Relaxed structures: CaF2

In CaF2, a fraction x of the Ca atoms was replaced by Hg. Every composition used one cell of 12 atoms with 4 of these sites, and the atoms and the lattice relaxed.

CaF2 (Fm-3m), relaxed in SOGGA (VASP):
{"group": "Fm-3m", "cell": {"a": 5.423}, "sites": [["Ca", "4a", 0, 0, 0], ["F", "8c", 0.25, 0.25, 0.25]]}

Ca3HgF8 (Pm-3m), relaxed in LDA (SIESTA):
{"group": "Pm-3m", "cell": {"a": 5.376}, "sites": [["Ca", "3c", 0, 0.5, 0.5], ["F", "8g", 0.2539, 0.2539, 0.2539], ["Hg", "1a", 0, 0, 0]]}

CaHgF4 (P4/mmm), relaxed in SOGGA (VASP):
{"group": "P4/mmm", "cell": {"a": 3.878, "c": 5.499}, "sites": [["Ca", "1d", 0.5, 0.5, 0.5], ["F", "4i", 0, 0.5, 0.2572], ["Hg", "1a", 0, 0, 0]]}

CaHg3F8 (Pm-3m), relaxed in LDA (SIESTA):
{"group": "Pm-3m", "cell": {"a": 5.437}, "sites": [["Ca", "1b", 0.5, 0.5, 0.5], ["F", "8g", 0.2541, 0.2541, 0.2541], ["Hg", "3d", 0, 0, 0.5]]}

HgF2 (Fm-3m), relaxed in SOGGA (VASP):
{"group": "Fm-3m", "cell": {"a": 5.539}, "sites": [["F", "8c", 0.25, 0.25, 0.25], ["Hg", "4a", 0, 0, 0]]}
